Relaxed structures: BaCa3Al8

In BaCa3Al8, one Ca atom in 9 (next to 12 Al, 3 Ba and 1 Ca) was replaced by Sc, Ti or Hf. All runs used one cell of 36 atoms, in which the atoms and the lattice relaxed.

BaCa3Al8 (P3m1), relaxed in PBEsol:
{"group": "P3m1", "cell": {"a": 5.734, "c": 9.239}, "sites": [["Al", "1b", "1/3", "2/3", 0.4383], ["Al", "1b", "1/3", "2/3", 0.9354], ["Al", "3d", 0.1635, 0.327, 0.6774], ["Al", "3d", 0.5042, 0.0084, 0.1923], ["Ba", "1a", 0, 0, 0.0001], ["Ca", "1a", 0, 0, 0.3672], ["Ca", "1c", "2/3", "1/3", 0.5004], ["Ca", "1c", "2/3", "1/3", 0.8664]]}

Sc substituting for Ca (next to 12 Al, 3 Ba and 1 Ca) in BaCa3Al8 (P3m1), 1 in 9, relaxed in PBEsol:
{"group": "P31m", "cell": {"a": 9.883, "c": 9.206}, "sites": [["Al", "3c", 0, 0.4972, 0.6785], ["Al", "3c", 0, 0.6663, 0.4396], ["Al", "3c", 0, 0.6747, 0.9334], ["Al", "3c", 0, 0.8397, 0.1839], ["Al", "6d", 0.1606, 0.3275, 0.6806], ["Al", "6d", 0.1714, 0.6685, 0.1938], ["Ba", "3c", 0, 0.3378, 0.9998], ["Ca", "1a", 0, 0, 0.4971], ["Ca", "2b", "1/3", "2/3", 0.5028], ["Ca", "2b", "1/3", "2/3", 0.8673], ["Ca", "3c", 0, 0.3333, 0.3678], ["Sc", "1a", 0, 0, 0.8577]]}

Ti substituting for Ca (next to 12 Al, 3 Ba and 1 Ca) in BaCa3Al8 (P3m1), 1 in 9, spin-polarized, relaxed in PBEsol:
{"group": "P31m", "cell": {"a": 9.835, "c": 9.218}, "sites": [["Al", "3c", 0, 0.4971, 0.6788], ["Al", "3c", 0, 0.6653, 0.441], ["Al", "3c", 0, 0.6793, 0.9324], ["Al", "3c", 0, 0.8401, 0.1809], ["Al", "6d", 0.1586, 0.3232, 0.6822], ["Al", "6d", 0.1712, 0.6694, 0.1949], ["Ba", "3c", 0, 0.3392, 0.9986], ["Ca", "1a", 0, 0, 0.4957], ["Ca", "2b", "1/3", "2/3", 0.5051], ["Ca", "2b", "1/3", "2/3", 0.8687], ["Ca", "3c", 0, 0.3334, 0.368], ["Ti", "1a", 0, 0, 0.8452]]}

Hf substituting for Ca (next to 12 Al, 3 Ba and 1 Ca) in BaCa3Al8 (P3m1), 1 in 9, relaxed in PBEsol:
{"group": "P31m", "cell": {"a": 9.843, "c": 9.222}, "sites": [["Al", "3c", 0, 0.4975, 0.6792], ["Al", "3c", 0, 0.6653, 0.4412], ["Al", "3c", 0, 0.6807, 0.9313], ["Al", "3c", 0, 0.8408, 0.1767], ["Al", "6d", 0.1583, 0.3232, 0.6822], ["Al", "6d", 0.1716, 0.6704, 0.1959], ["Ba", "3c", 0, 0.3427, 0.9994], ["Ca", "1a", 0, 0, 0.4924], ["Ca", "2b", "1/3", "2/3", 0.5051], ["Ca", "2b", "1/3", "2/3", 0.8687], ["Ca", "3c", 0, 0.3334, 0.3683], ["Hf", "1a", 0, 0, 0.8533]]}
